Crystal record: Ba3SrIn2Ta2O12 (I4mm)

Ba3SrIn2Ta2O12 was derived from Ba2InVO6 (P4/mmm; itself made from BaSnO3 by substitution) by replacing V by Ta, then replacing 25% of the Ba by Sr in an ordered pattern.

How was it computed?
The geometry is from PBE (VASP, 520 eV cutoff) under symmetry constraints. Values from the machine-learned potential MACE-MPA-0 follow a separate relaxation.

Computing times, on virtual CPUs of a shared server
Method | k-points | One run
PBE (VASP) | 3×3×3 | 4.8 min on 1 CPU
MACE-MPA-0 | n/a | under 1 s on 1 CPU
One run is the wall time to compute the 20-atom cell from scratch, at fixed geometry with those k-points, plus any analysis of its bands, orbitals and charges, which differs between methods.

A machine-learned potential finds that this structure, once disturbed, distorts and gains at least 8 meV per atom.

Where are the atoms?
The crystal is tetragonal, I4mm (No. 107), with a = 5.878 Å, c = 17.065 Å. Its sites are O 8c (0.250, 0.250, 0.4998), 4b (0, 1/2, 0.1143), 8c (0.246, 0.246, 0.2466), 4b (0, 1/2, 0.3854); Ta 4b (0, 1/2, 0.0010); In 4b (0, 1/2, 0.2501); Sr 2a (0, 0, 0.1449); Ba 2a (0, 0, 0.6333), 2a (0, 0, 0.3674), 2a (0, 0, 0.8672). Sr has 4 O at 2.68 Å; Ta has 6 O at 1.93 to 2.08 Å; In has 6 O at 2.08 to 2.32 Å.

What does the calculation predict?
Property | Method and value
Band gap (eV) | PBE gives 0.84
Formation energy (eV/atom) | PBE gives −2.603, MACE-MPA-0 gives −2.762
Volume per atom (Å³) | PBE gives 14.74, MACE-MPA-0 gives 14.75

In PBE the gap is direct in this ordered cell; the valence edge is mainly O p and In d; the conduction edge is mainly Ta d.

What is known of its stability?
At 0 K, MACE-MPA-0 finds it unstable, with imaginary vibration at the zone centre (down to 125i cm⁻¹).